Relaxed structures: Sn3As2

In Sn3As2, every As atom was replaced by P or Sb. Each began in the structure of Sn3As2, and the atoms and the lattice relaxed within its symmetry.

Sn3As2 (Pn-3m), unstable to distortion according to a learned potential, relaxed in PBEsol (VASP):
{"group": "Pn-3m", "origin": 2, "cell": {"a": 6.699}, "sites": [["As", "4b", 0, 0, 0], ["Sn", "6d", 0.25, 0.25, 0.75]]}

Sn3P2 (Pn-3m), unstable to distortion according to a learned potential, relaxed in PBEsol (VASP):
{"group": "Pn-3m", "origin": 2, "cell": {"a": 6.513}, "sites": [["P", "4b", 0, 0, 0], ["Sn", "6d", 0.25, 0.25, 0.75]]}

Sn3Sb2 (Pn-3m), held on the lattice of Sn3As2, relaxed in PBEsol (VASP):
{"group": "Pn-3m", "origin": 2, "cell": {"a": 6.699}, "sites": [["Sb", "4b", 0, 0, 0], ["Sn", "6d", 0.25, 0.25, 0.75]]}
